Relaxed structures: La3GeSe2

In La3GeSe2, a fraction x of the Se atoms was replaced by S. Every composition used one cell of 12 atoms with 4 of these sites, and the atoms and the lattice relaxed.

La3GeSe2 (C2/m), relaxed in BEEF-vdW (VASP):
{"group": "C2/m", "cell": {"a": 7.587, "b": 13.162, "c": 4.4, "beta": 125.43}, "sites": [["Ge", "2d", 0, 0.5, 0.5], ["La", "2a", 0, 0, 0], ["La", "4g", 0, 0.3386, 0], ["Se", "4h", 0, 0.1674, 0.5]]}

La3GeSe2 (C2/m), relaxed in r2SCAN+SOC (our DFT code):
{"group": "C2/m", "cell": {"a": 7.556, "b": 13.117, "c": 4.381, "beta": 125.42}, "sites": [["Ge", "2d", 0, 0.5, 0.5], ["La", "2a", 0, 0, 0], ["La", "4g", 0, 0.339, 0], ["Se", "4h", 0, 0.1673, 0.5]]}

La6Ge2Se3S (C2), relaxed in PBEsol (our DFT code):
{"group": "C2", "cell": {"a": 7.41, "b": 12.797, "c": 7.408, "beta": 108.95}, "sites": [["Ge", "2a", 0, 0.7502, 0], ["Ge", "2b", 0, 0.2483, 0.5], ["La", "4c", 0.2452, 0.4139, 0.7529], ["La", "4c", 0.2463, 0.2527, 0.2467], ["La", "4c", 0.2464, 0.5836, 0.2469], ["S", "2a", 0, 0.4161, 0], ["Se", "2a", 0, 0.083, 0], ["Se", "2b", 0, 0.5853, 0.5], ["Se", "2b", 0, 0.9168, 0.5]]}

La6Ge2Se3S (C2), relaxed in HSE06 (our DFT code):
{"group": "C2", "cell": {"a": 7.492, "b": 12.977, "c": 7.491, "beta": 109.06}, "sites": [["Ge", "2a", 0, 0.7501, 0], ["Ge", "2b", 0, 0.2486, 0.5], ["La", "4c", 0.2453, 0.4116, 0.7529], ["La", "4c", 0.2466, 0.2526, 0.247], ["La", "4c", 0.2468, 0.5861, 0.2474], ["S", "2a", 0, 0.4163, 0], ["Se", "2a", 0, 0.0826, 0], ["Se", "2b", 0, 0.5845, 0.5], ["Se", "2b", 0, 0.9173, 0.5]]}

La3GeSeS (C2), relaxed in r2SCAN (our DFT code):
{"group": "C2", "cell": {"a": 7.479, "b": 12.942, "c": 4.337, "beta": 125.43}, "sites": [["Ge", "2b", 0, 0.4987, 0.5], ["La", "2a", 0, 0.0052, 0], ["La", "2a", 0, 0.3334, 0], ["La", "2a", 0, 0.6617, 0], ["S", "2b", 0, 0.1667, 0.5], ["Se", "2b", 0, 0.8342, 0.5]]}

La3GeSeS (C2), relaxed in PBEsol (our DFT code):
{"group": "C2", "cell": {"a": 7.368, "b": 12.714, "c": 4.279, "beta": 125.5}, "sites": [["Ge", "2b", 0, 0.4984, 0.5], ["La", "2a", 0, 0.0055, 0], ["La", "2a", 0, 0.3304, 0], ["La", "2a", 0, 0.6643, 0], ["S", "2b", 0, 0.1663, 0.5], ["Se", "2b", 0, 0.8352, 0.5]]}

La3GeSeS (C2), relaxed in BEEF-vdW (VASP):
{"group": "C2", "cell": {"a": 7.502, "b": 12.977, "c": 4.35, "beta": 125.43}, "sites": [["Ge", "2b", 0, 0.5016, 0.5], ["La", "2a", 0, 0.338, 0], ["La", "2a", 0, 0.6674, 0], ["La", "2a", 0, 0.9943, 0], ["S", "2b", 0, 0.833, 0.5], ["Se", "2b", 0, 0.1657, 0.5]]}

La3GeSeS (C2), relaxed in r2SCAN+SOC (our DFT code):
{"group": "C2", "cell": {"a": 7.478, "b": 12.941, "c": 4.336, "beta": 125.43}, "sites": [["Ge", "2b", 0, 0.4987, 0.5], ["La", "2a", 0, 0.0052, 0], ["La", "2a", 0, 0.3335, 0], ["La", "2a", 0, 0.6617, 0], ["S", "2b", 0, 0.1668, 0.5], ["Se", "2b", 0, 0.8342, 0.5]]}

La3GeSeS (started in C2), relaxed in HSE06 (our DFT code):
{"group": "Imm2", "cell": {"a": 4.322, "b": 6.072, "c": 12.891}, "sites": [["Ge", "2b", 0, 0.5, 0.0014], ["La", "2a", 0, 0, 0.3381], ["La", "2a", 0, 0, 0.6668], ["La", "2a", 0, 0, 0.9947], ["S", "2b", 0, 0.5, 0.3335], ["Se", "2b", 0, 0.5, 0.6656]]}

La6Ge2SeS3 (C2), relaxed in PBEsol (our DFT code):
{"group": "C2", "cell": {"a": 7.326, "b": 12.625, "c": 7.324, "beta": 108.87}, "sites": [["Ge", "2a", 0, 0.7482, 0], ["Ge", "2b", 0, 0.2501, 0.5], ["La", "4c", 0.2453, 0.0801, 0.7531], ["La", "4c", 0.2463, 0.2528, 0.2466], ["La", "4c", 0.2464, 0.9172, 0.2473], ["S", "2a", 0, 0.0853, 0], ["S", "2a", 0, 0.4165, 0], ["S", "2b", 0, 0.9146, 0.5], ["Se", "2b", 0, 0.5852, 0.5]]}

La6Ge2SeS3 (C2), relaxed in HSE06 (our DFT code):
{"group": "C2", "cell": {"a": 7.41, "b": 12.802, "c": 7.41, "beta": 109.03}, "sites": [["Ge", "2a", 0, 0.7485, 0], ["Ge", "2b", 0, 0.25, 0.5], ["La", "4c", 0.2454, 0.0829, 0.7531], ["La", "4c", 0.2465, 0.2527, 0.2469], ["La", "4c", 0.2467, 0.9146, 0.2477], ["S", "2a", 0, 0.0847, 0], ["S", "2a", 0, 0.4168, 0], ["S", "2b", 0, 0.9153, 0.5], ["Se", "2b", 0, 0.5844, 0.5]]}

La3GeS2 (Immm), relaxed in BEEF-vdW (VASP):
{"group": "Immm", "cell": {"a": 4.303, "b": 6.036, "c": 12.795}, "sites": [["Ge", "2d", 0, 0.5, 0], ["La", "2a", 0, 0, 0], ["La", "4i", 0, 0, 0.3323], ["S", "4j", 0, 0.5, 0.3343]]}

La3GeS2 (started in Immm), relaxed in HSE06 (our DFT code):
{"group": "C2/m", "cell": {"a": 7.368, "b": 12.715, "c": 4.278, "beta": 125.48}, "sites": [["Ge", "2d", 0, 0.5, 0.5], ["La", "2a", 0, 0, 0], ["La", "4g", 0, 0.3326, 0], ["S", "4h", 0, 0.1654, 0.5]]}
